Computed properties of Lu2VNiO6 (R-3)

This crystal was built from La2MnNiO6 (R-3) by replacing Mn by V, then replacing La by Lu. The last r2SCAN run on this cell left a force of 0.16 eV/Å and a stress of 2.1 GPa, so it isn't at rest in the electronic state that this run found.

Method
The geometry is from r2SCAN (VASP, 520 eV cutoff) under symmetry constraints. Single-point runs followed with the hybrid HSE06 (VASP). Values from the machine-learned potential MACE-MPA-0 follow a separate relaxation.

Computing times, on virtual CPUs of a shared AMD EPYC server
Method | k-points | One run
r2SCAN (VASP) | 7×7×7 | not given
r2SCAN (GPAW) | 7×7×7 | 14 min on 8 CPUs
rMS-RPBEl (VASP) | 7×7×7 | not given
HSE06 (VASP) | 4×4×4 | not given
MACE-MPA-0 | n/a | under 1 s on 1 CPU
One run is the wall time to compute the 10-atom cell from scratch, at fixed geometry with those k-points, plus any analysis of its bands, orbitals and charges, which differs between methods.

The spins were started parallel, and another order may lie lower.

Structure
{"space_group": "R-3 (No. 148, hexagonal axes)", "abc_angstrom": [5.421, 5.421, 12.905], "angles": [90, 90, 120], "sites": [["O", "18f", 0.0219, 0.4096, 0.2533], ["V", "3b", 0, 0, 0.5], ["Ni", "3a", 0, 0, 0], ["Lu", "6c", 0, 0, 0.2668]]}

Properties
Property | Method and value
Band gap (eV) | r2SCAN gives 0.45, HSE06 gives 2.62
Formation energy (eV/atom) | r2SCAN gives −2.918
Spin moment per atom (μB) | r2SCAN gives 0.30, HSE06 gives 0.30
Volume per atom (Å³) | r2SCAN gives 10.95, MACE-MPA-0 gives 11.62
Bulk modulus (GPa) | MACE-MPA-0 gives 140

In r2SCAN the valence edge is mainly V d; the conduction edge is mainly V d. PBEsol+DMFT in the program w2dynamics has no result, as its self-consistent loop didn't settle.

Stability
At 0 K, MACE-MPA-0 finds no imaginary vibration in a supercell of 80 atoms.